Crystal record: CdCoTi2O6 (Pmc21)

The starting structure is that of CdTiO3 (Pmc21), with the Cd on one of its sites replaced by Co.

Method
VASP relaxed the atoms and the lattice in PBE+U, with PBE PAW potentials (O, Ti_pv, Co, Cd), a 520 eV cutoff, Gaussian smearing of 0.05 eV, U = 3.32 eV on Co d and 3×4×4 k-points along the computed cell's own vectors. r2SCAN was run once at that geometry, with no U, from the same starting spins. The spins are collinear and spin–orbit coupling is left out, so no moment has an orbital part. An atom's moment is the part within a sphere round it, so the atoms' moments needn't add up to the cell's. In a test, such moments on V to Ni lay typically 0.2 to 0.4 μB from measured ordered moments. In a test, a search of spin orders like the one below ended with antiparallel spins for three in four known antiferromagnets, and with parallel ones for seven in eight ferromagnets.

Computing times, on virtual CPUs of a shared Intel Xeon server
Method | k-points | Work | Runs | Total CPU time
PBE+U (VASP) | 3×4×4 | 1 cell of 20 atoms, relaxed | 5 | 92 min
r2SCAN (VASP) | 3×4×4 | 1 cell of 20 atoms, fixed geometry | 1 | 36 min
A total includes any relaxation, mostly from another method's geometry, and further runs for band edges, spin states, other properties or references, whose cells and meshes can differ.

A machine-learned potential finds that the relaxed structure, once disturbed, distorts and gains about 10 meV per atom or more. The PBE+U formation energy is against the pure elements, each relaxed by the same method but with no U on Co. It includes the fitted corrections of Wang et al. (2021) that the Materials Project uses: −0.687 eV for each O and −1.638 eV for each Co. In a test on known compounds, such values lay typically 0.05 eV per atom from measured enthalpies, and over 0.18 in one case of ten. It doesn't show whether the crystal is stable against other compounds.

Structure
The crystal is orthorhombic (Pmc21). Its 20-atom cell in JSON:
{"lattice_angstrom": [[7.5965, 0.0, 0.0], [0.0, 5.3177, 0.0], [0.0, 0.0, 5.3672]], "species": ["O", "O", "O", "O", "O", "O", "O", "O", "O", "O", "O", "O", "Ti", "Ti", "Ti", "Ti", "Co", "Co", "Cd", "Cd"], "fractional": [[0.7871, 0.0578, 0.8341], [0.2129, 0.9422, 0.3341], [0.7871, 0.9422, 0.3341], [0.2129, 0.0578, 0.8341], [0.6886, 0.4181, 0.4699], [0.3114, 0.5819, 0.9699], [0.6886, 0.5819, 0.9699], [0.3114, 0.4181, 0.4699], [0.5, 0.151, 0.0776], [0.5, 0.849, 0.5776], [0.0, 0.3367, 0.1711], [0.0, 0.6633, 0.6711], [0.2571, 0.7496, 0.6675], [0.7429, 0.2504, 0.1675], [0.2571, 0.2504, 0.1675], [0.7429, 0.7496, 0.6675], [0.5, 0.2255, 0.6855], [0.5, 0.7745, 0.1855], [0.0, 0.7567, 0.113], [0.0, 0.2433, 0.613]]}

Spin moments in μB, in the same order of atoms:
PBE+U: 0.02 0.02 0.02 0.02 0.03 0.03 0.03 0.03 0.06 0.06 0.00 0.00 0.02 0.02 0.02 0.02 2.72 2.72 0.00 0.00
r2SCAN: 0.03 0.03 0.03 0.03 0.05 0.05 0.05 0.05 0.08 0.08 0.00 0.00 0.01 0.01 0.01 0.01 2.67 2.67 0.00 0.00

Results
Net spin moment of the 20-atom cell: PBE+U gives 6.00 μB, r2SCAN gives 6.00 μB
Formation energy: PBE+U gives −2.583 eV/atom
Volume: PBE+U gives 10.84 Å³ per atom

In PBE+U the state given has parallel spins, and a gap at the computed k-points. Its spins started with sizes of 0.6 μB on Ti and 4 μB on Co. The crystal was first relaxed from a start with parallel spins, and one other pattern of signs was then tried at that geometry. The first state is the one given. The other had antiparallel spins that cancel, and lay within 1 meV per atom of Co of it, above or below. So small a difference leaves the true order open. The relaxation kept the symmetry of the atoms and their starting spins. Any distortions of under 0.02 Å were then averaged out.